TiPtS2Te2 (P3m1)

This crystal was modelled from SnPtS2Te2 (P3m1; itself made from SnS2 by substitution) by replacing Sn by Ti.

Method
Structure relaxed by rVV10 in our DFT code. Also run on that structure: the hybrid HSE06 (VASP) and r2SCAN+SOC (VASP). Relaxed separately: r2SCAN+rVV10 (our DFT code).

Computing times, on virtual CPUs of a shared AMD EPYC server
Method | k-points | One run
rVV10 (our DFT code) | 12×12×4 | 80 s on 1 CPU
r2SCAN+SOC (VASP) | 12×12×4 | not given
r2SCAN+rVV10 (our DFT code) | 12×12×4 | 92 s on 1 CPU
MVS (VASP) | 12×12×4 | not given
HSE06 (VASP) | 12×12×4 | not given
PBEsol+DMFT (w2dynamics) | 12×12×4 | not given
One run is the wall time to compute the 6-atom cell from scratch, at fixed geometry with those k-points, plus any analysis of its bands, orbitals and charges, which differs between methods. HSE06 (VASP) takes its exact exchange from every second k-point along each axis. DMFT's k-points and times are for primitive cells, which can have fewer atoms, and one run covers its bands and all the iterations of its loop.

A machine-learned potential finds that this structure, once disturbed, distorts and gains at least 11 meV per atom. rVV10: This metal's shear constants change too much with the k-mesh or smearing to give. The formation energy's elemental references include the S8 molecule. HSE06 tends to make a metal's bands too wide and its moments too large, so a GGA is often nearer to measurement. The density of states is a broadened average over interpolated bands, and can be 20% or more from the value at the Fermi level itself. The spins were started parallel, and another order may lie lower. The geometry comes from the rVV10 functional, which tends to make lattice constants too large, by up to about 3%.

Structure
The crystal is trigonal, P3m1 (No. 156), with a = 3.737 Å, c = 11.853 Å. Its sites are S 1c (2/3, 1/3, 0.7361), 1a (0, 0, 0.5139); Ti 1b (1/3, 2/3, 0.6255); Te 1b (1/3, 2/3, 0.2622), 1a (0, 0, 0.9870); Pt 1c (2/3, 1/3, 0.1252).

Properties
Property | rVV10 | HSE06 | r2SCAN+SOC | r2SCAN+rVV10
Formation energy (eV/atom) | −0.771 | n/a | n/a | −0.889
Spin moment per atom (μB) | 0.05 | 0.04 | 0.04 | 0.04
Volume per atom (Å³) | 23.89 | n/a | n/a | 23.42
Bulk modulus (GPa) | 37 | n/a | n/a | 35
Density of states at E_F (states/eV per atom) | 0.69 | 0.23 | 0.57 | 0.53

It has no band gap in rVV10, and the states at the Fermi level are mainly Ti d and Te p. It has none in HSE06 either. The hybrid HSE06 in our DFT code has no result, as its electronic state failed the program's own checks. Dynamical mean-field theory (PBEsol+DMFT in w2dynamics; U = 3.7 eV and J = 0.57 eV on Ti d; a static U of 3 eV on S p and 2 eV on Te p) describes the paramagnet at 600 K. Such results depend on U and J, and some true Mott insulators stay metals. The paramagnet is a Fermi liquid. It has a mass enhancement of 1.3 and no large unscreened d moment.